Relaxed structures: K2SrCd2S4

In K2SrCd2S4, a fraction x of the Cd atoms was replaced by Ni. Every composition used one cell of 9 atoms with 2 of these sites, and the atoms and the lattice relaxed.

K2SrCd2S4 (C2/m), relaxed in PBEsol:
{"group": "C2/m", "cell": {"a": 15.883, "b": 4.171, "c": 7.729, "beta": 110.14}, "sites": [["Cd", "4i", 0.1712, 0.5, 0.98], ["K", "4i", 0.1202, 0, 0.5448], ["S", "4i", 0.0197, 0.5, 0.7499], ["S", "4i", 0.2092, 0, 0.1882], ["Sr", "2a", 0, 0, 0]]}
